Relaxed structures: Ag3Ga

In Ag3Ga, a fraction x of the Ga atoms was replaced by Sn. Every composition used one cell of 12 atoms with 3 of these sites, and the atoms and the lattice relaxed.

Ag3Ga (R-3m), relaxed in r2SCAN:
{"group": "R-3m", "cell": {"a": 5.774, "c": 7.034}, "sites": [["Ag", "9e", 0, 0.5, 0], ["Ga", "3a", 0, 0, 0]]}

Ag3Ga (R-3m), relaxed in PBEsol:
{"group": "R-3m", "cell": {"a": 5.713, "c": 6.961}, "sites": [["Ag", "9e", 0, 0.5, 0], ["Ga", "3a", 0, 0, 0]]}

Ag9Ga2Sn (P-3m1), relaxed in PBEsol:
{"group": "P-3m1", "cell": {"a": 5.799, "c": 7.01}, "sites": [["Ag", "3e", 0, 0.5, 0], ["Ag", "6i", 0.1692, 0.3385, 0.339], ["Ga", "2d", "1/3", "2/3", 0.6693], ["Sn", "1a", 0, 0, 0]]}

Ag9GaSn2 (P-3m1), relaxed in PBEsol:
{"group": "P-3m1", "cell": {"a": 5.858, "c": 7.121}, "sites": [["Ag", "3e", 0, 0.5, 0], ["Ag", "6i", 0.1644, 0.3288, 0.3274], ["Ga", "1a", 0, 0, 0], ["Sn", "2d", "1/3", "2/3", 0.6662]]}

Ag3Sn (R-3m), relaxed in r2SCAN:
{"group": "R-3m", "cell": {"a": 5.969, "c": 7.32}, "sites": [["Ag", "9e", 0, 0.5, 0], ["Sn", "3a", 0, 0, 0]]}

Ag3Sn (R-3m), relaxed in PBEsol:
{"group": "R-3m", "cell": {"a": 5.895, "c": 7.24}, "sites": [["Ag", "9e", 0, 0.5, 0], ["Sn", "3a", 0, 0, 0]]}
